Magnetic moments of RbNaNiO2 (C2/m)

The starting structure is that of KLiZnO2 (C2/m), with Zn replaced by Ni, Li replaced by Na, and K replaced by Rb.

Method
VASP relaxed the atoms and the lattice in PBE+U, with PBE PAW potentials (O, Na_pv, Ni_pv, Rb_sv), a 520 eV cutoff, Gaussian smearing of 0.05 eV, U = 6.2 eV on Ni d and 4×4×3 k-points along the computed cell's own vectors. r2SCAN was run once at that geometry, with no U, from the same starting spins. The spins are collinear and spin–orbit coupling is left out, so no moment has an orbital part. An atom's moment is the part within a sphere round it, so the atoms' moments needn't add up to the cell's. In a test, such moments on V to Ni lay typically 0.2 to 0.4 μB from measured ordered moments. In a test, a search of spin orders like the one below ended with antiparallel spins for three in four known antiferromagnets, and with parallel ones for seven in eight ferromagnets.

Computing times, on virtual CPUs of a shared Intel Xeon server
Method | k-points | Work | Runs | Total CPU time
PBE+U (VASP) | 4×4×3 | 1 cell of 20 atoms, relaxed | 41 | 36 h
r2SCAN (VASP) | 4×4×3 | 1 cell of 20 atoms, fixed geometry | 1 | 2.2 h
A total includes any relaxation, mostly from another method's geometry, and further runs for band edges, spin states, other properties or references, whose cells and meshes can differ.

The atoms moved far, or the cell changed much in shape, as it relaxed. So its bonds may not be those of the starting structure. The PBE+U formation energy is against the pure elements, each relaxed by the same method but with no U on Ni. It includes the fitted corrections of Wang et al. (2021) that the Materials Project uses: −0.687 eV for each O and −2.541 eV for each Ni. In a test on known compounds, such values lay typically 0.05 eV per atom from measured enthalpies, and over 0.18 in one case of ten. It doesn't show whether the crystal is stable against other compounds.

Structure
The crystal is monoclinic (C2/m). Its 20-atom cell in POSCAR format:
RbNaNiO2
1.0
6.0609 -1.695 0.5055
-0.0734 6.768 0.6852
-3.7764 0.8522 8.0636
O Na Ni Rb
8 4 4 4
Direct
0.944 0.8035 0.7299
0.056 0.6965 0.2701
0.5859 0.9344 0.8482
0.4141 0.5656 0.1518
0.944 0.3035 0.7299
0.056 0.1965 0.2701
0.5859 0.4344 0.8482
0.4141 0.0656 0.1518
0.7168 0.6716 0.0303
0.2832 0.8284 0.9697
0.7168 0.1716 0.0303
0.2832 0.3284 0.9697
0.1742 0.4857 0.2314
0.8258 0.0143 0.7686
0.1742 0.9857 0.2314
0.8258 0.5143 0.7686
0.7128 0.8354 0.3712
0.2872 0.6646 0.6288
0.7128 0.3354 0.3712
0.2872 0.1646 0.6288

Spin moments in μB, in the same order of atoms:
PBE+U: 0.00 0.00 0.16 0.16 0.00 0.00 −0.16 −0.16 0.00 0.00 0.00 0.00 1.60 1.60 −1.60 −1.60 0.00 0.00 0.00 0.00
r2SCAN: 0.00 0.00 0.26 0.26 0.00 0.00 −0.26 −0.26 0.00 0.00 0.00 0.00 1.38 1.38 −1.38 −1.38 0.00 0.00 0.00 0.00

Results
Net spin moment of the 20-atom cell: PBE+U gives 0.00 μB, r2SCAN gives 0.00 μB
Formation energy: PBE+U gives −1.231 eV/atom
Volume: PBE+U gives 17.17 Å³ per atom

In PBE+U the state given has antiparallel spins that cancel, and a gap at the computed k-points. Its spins started with sizes of 3 μB on Ni. The cell was doubled to hold this order. The crystal was first relaxed from a start with parallel spins, and two other patterns of signs were then tried at that geometry. The lower lay 62 meV per atom of Ni below the first state, so it was relaxed in its turn and is the one given. The first had parallel spins, with a net moment of 8.00 μB for this cell. An order that wasn't tried may lie lower. The relaxation kept the symmetry of the atoms and their starting spins. Any distortions of under 0.02 Å were then averaged out.